Relaxed structures: SnGeSb4Te8

One point defect at a time was put into SnGeSb4Te8: Sb vacancy (site 1 of 2); Ge-on-Sb antisite (site 2 of 2); Sb-on-Te antisite (site 1 of 4). The perfect cell has 28 atoms. Its lattice was held, and the atoms relaxed.

SnGeSb4Te8 (P-1), relaxed in PBEsol:
{"group": "P-1", "cell": {"a": 4.297, "b": 7.424, "c": 13.227, "alpha": 95.39, "beta": 99.35, "gamma": 90.0}, "sites": [["Ge", "1a", 0, 0, 0], ["Sb", "2i", 0.2096, 0.0672, 0.4271], ["Sb", "2i", 0.2923, 0.4307, 0.5737], ["Sn", "1e", 0.5, 0.5, 0], ["Te", "2i", 0.071, 0.3484, 0.1322], ["Te", "2i", 0.154, 0.7202, 0.2926], ["Te", "2i", 0.3452, 0.781, 0.705], ["Te", "2i", 0.4318, 0.1333, 0.8712]]}

A neutral Sb vacancy (site 1 of 2) in SnGeSb4Te8 (P-1), 28-atom cell, relaxed in PBEsol:
27
Lattice="-0.6981 -4.2971 7.3912 0.6981 -4.2971 -7.3912 13.0512 2.1485 -0.0155" pbc="T T T"
Ge 13.741 -2.145 -7.399
Te 9.767 -2.157 -5.281
Te 2.167 -4.286 -4.869
Sb 7.831 -4.295 -4.314
Sb 5.758 -2.104 -3.175
Te 11.554 -2.157 -2.624
Te 3.949 -4.299 -2.092
Te 9.165 -4.295 -1.621
Te 9.367 -0.009 -1.589
Te 1.776 -6.455 -0.995
Te 1.752 -2.131 -1.01
Sb 7.501 -6.493 -0.476
Sb 7.482 -2.101 -0.484
Ge 0.062 -4.295 0.035
Sb 5.436 -4.305 0.552
Te 11.258 -4.287 0.992
Te 11.283 0.001 1.003
Te 3.919 -6.58 1.545
Te 3.923 -2.027 1.546
Te 9.028 -2.145 2.101
Te 1.46 -4.297 2.508
Sb 7.193 -4.308 3.171
Sn -0.33 -6.417 3.674
Sn -0.261 -2.168 3.693
Sb 5.071 -2.199 4.217
Te 10.871 -2.132 4.789
Te 3.418 -4.302 5.4

A neutral Ge-on-Sb antisite (site 2 of 2) in SnGeSb4Te8 (P-1), 28-atom cell, relaxed in PBEsol:
28
Lattice="-0.6981 -4.2971 7.3912 0.6981 -4.2971 -7.3912 13.0512 2.1485 -0.0155" pbc="T T T"
Te 9.617 -2.212 -5.269
Te 2.197 -4.315 -4.827
Ge 7.941 -4.306 -4.236
Sb 5.877 -2.175 -3.185
Te 11.596 -2.157 -2.576
Te 3.964 -4.301 -2.084
Te 9.249 -4.275 -1.727
Te 9.367 0.014 -1.596
Te 1.822 -6.471 -1.01
Te 1.827 -2.164 -1.028
Sb 7.516 -6.462 -0.529
Sb 7.53 -2.158 -0.515
Ge 12.987 -6.401 -0.003
Ge 0.029 -4.323 0.008
Sb 5.517 -4.281 0.508
Sb 5.542 0.009 0.561
Te 11.309 -4.3 0.974
Te 11.307 0.005 0.993
Te 3.7 -6.466 1.598
Te 3.659 -2.166 1.575
Te 8.919 -2.036 2.13
Te 1.521 -4.324 2.579
Sb 7.175 -4.308 3.173
Sn 12.664 -4.297 3.651
Sn -0.329 -2.158 3.7
Sb 5.167 -2.066 4.188
Te 10.892 -2.133 4.817
Te 3.457 -4.309 5.306

A neutral Sb-on-Te antisite (site 1 of 4) in SnGeSb4Te8 (P-1), 28-atom cell, relaxed in PBEsol:
28
Lattice="-0.6981 -4.2971 7.3912 0.6981 -4.2971 -7.3912 13.0512 2.1485 -0.0155" pbc="T T T"
Te 9.754 -2.141 -5.306
Te 2.23 -4.279 -4.836
Sb 7.907 -4.315 -4.23
Sn 13.366 -4.297 -3.715
Sb 5.812 -2.144 -3.228
Te 11.616 -2.133 -2.562
Te 4.036 -4.306 -2.091
Te 9.311 -4.267 -1.596
Te 9.302 -0.008 -1.599
Te 1.833 -6.448 -0.996
Te 1.829 -2.148 -1.006
Sb 7.539 -6.455 -0.506
Sb 7.429 -2.162 -0.53
Ge 0.021 -4.3 -0.002
Sb 5.462 -4.341 0.53
Sb 5.467 0.053 0.533
Te 11.329 -4.279 0.98
Te 11.335 0.009 0.974
Sb 3.541 -6.46 1.577
Te 3.721 -2.16 1.593
Te 8.998 -2.141 2.056
Te 1.535 -4.312 2.562
Sb 7.207 -4.317 3.158
Sn -0.343 -6.434 3.7
Sb 5.177 -2.143 4.223
Te 10.908 -2.136 4.825
Te 3.34 -4.329 5.307
Ge -0.693 -4.29 7.377
